Trigonal MgCd4S2Se3 from first principles

The starting structure is that of CdSe (F-43m), with 1/5 of the Cd replaced by Mg and 2/5 of the Se replaced by S in one ordered arrangement.

r2SCAN: meta-GGA DFT (our DFT code), gave the structure
HSE06: hybrid DFT (our DFT code), relaxed for itself
PBEsol: plane-wave DFT (our DFT code), relaxed for itself

Computing times, on virtual CPUs of a shared AMD EPYC server
Method | k-points | One run
r2SCAN (our DFT code) | 7×7×7 | 3.1 min on 1 CPU
PBEsol (our DFT code) | 7×7×7 | 1.8 min on 1 CPU
r2SCAN+rVV10 (our DFT code) | 7×7×7 | 90 s on 1 CPU
TM (VASP) | 7×7×7 | not given
HSE06 (our DFT code) | 4×4×4 | 61 s on 4 CPUs
Hartree-Fock (our DFT code) | 4×4×4 | 2.9 min on 4 CPUs
One run is the wall time to compute the 10-atom cell from scratch, at fixed geometry with those k-points, plus any analysis of its bands, orbitals and charges, which differs between methods. Semilocal runs correct the energies, forces and stresses of HSE06 (our DFT code) and Hartree-Fock (our DFT code) for a coarse k-mesh, and a single run's time leaves them out.

The formation energy's elemental references include the S8 molecule. The HSE06 k-mesh is coarse, which can put its gap about 0.05 eV off.

Band gap (eV): r2SCAN gives 1.34, HSE06 gives 1.80, PBEsol gives 0.79
Formation energy (eV/atom): r2SCAN gives −0.933, HSE06 gives −0.909, PBEsol gives −0.735
Volume per atom (Å³): r2SCAN gives 26.88, HSE06 gives 27.00, PBEsol gives 26.29
Mean static permittivity: r2SCAN gives 9.0
Bulk modulus (GPa): HSE06 gives 53, PBEsol gives 54

In r2SCAN the gap is direct; the valence edge is mainly Se p. Hartree-Fock typically makes a semiconductor's gap 5.9 eV too wide. Hartree-Fock in our DFT code disagrees on the band gap, giving 7.62 eV.

At 0 K, r2SCAN finds no imaginary vibration at the zone centre, though PBEsol finds a vibration that is very soft or unstable.

The crystal is trigonal (R3m). Its primitive cell in extended XYZ format, in Å:
10
Lattice="0 3.6647 -2.1158 0 0 -4.2316 -17.3365 -1.2216 2.1158" pbc="T T T"
Mg -6.861 2.443 -4.232
S -12.95 0 0
S -6.203 1.222 -2.116
Se -16.397 1.222 -2.116
Se -9.434 2.443 -4.232
Se -2.676 0 0
Cd -0.027 0 0
Cd -13.739 1.222 -2.116
Cd -10.407 0 0
Cd -3.654 1.222 -2.116